Computed properties of PdNb2Te6 (C2/m)

The starting structure is a calculated one, made by putting other elements into a structure from the Materials Project or the Crystallography Open Database and relaxing it with the learned potential PET-OMat.

Method
We optimised the atoms and lattice with plane-wave r2SCAN+D3(BJ) in our DFT code, keeping the symmetry. For comparison we relaxed it with rVV10 (our DFT code).

Computing times, on virtual CPUs of a shared AMD EPYC server
Method | k-points | One run
r2SCAN+D3(BJ) (our DFT code) | 9×9×9 | 2 min on 4 CPUs
r2SCAN+D3(BJ) (VASP) | 9×9×9 | not given
rVV10 (our DFT code) | 9×9×9 | 2.5 min on 2 CPUs
mTASK (VASP) | 9×9×9 | not given
r2SCAN+D3(BJ)-ATM (our DFT code) | 9×9×9 | 2.1 min on 2 CPUs
HSE06+D3(BJ) (our DFT code) | 9×9×9 | 2.5 min on 16 CPUs
One run is the wall time to compute the 9-atom cell from scratch, at fixed geometry with those k-points, plus any analysis of its bands, orbitals and charges, which differs between methods.

The density of states is a broadened average over interpolated bands, and can be 20% or more from the value at the Fermi level itself.

Structure
data_PdNb2Te6
_symmetry_space_group_name_H-M 'C2/m'
_symmetry_Int_Tables_number 12
_cell_length_a 13.661
_cell_length_b 3.572
_cell_length_c 11.225
_cell_angle_alpha 90
_cell_angle_beta 117.1
_cell_angle_gamma 90
loop_
_atom_site_label
_atom_site_fract_x
_atom_site_fract_y
_atom_site_fract_z
Nb1 0.6723 0 0.2841
Pd1 0 0 0
Te1 0.0013 0 0.7657
Te2 0.2153 0 0.1215
Te3 0.3381 0 0.4595

Properties
Property | r2SCAN+D3(BJ) | rVV10
Formation energy (eV/atom) | −0.467 | −0.342
Volume per atom (Å³) | 27.09 | 28.24
Density of states at E_F (states/eV per atom) | 0.28 | 0.32

It has no band gap in r2SCAN+D3(BJ), and the states at the Fermi level are mainly Te p and Nb d. It has none in HSE06+D3(BJ) either.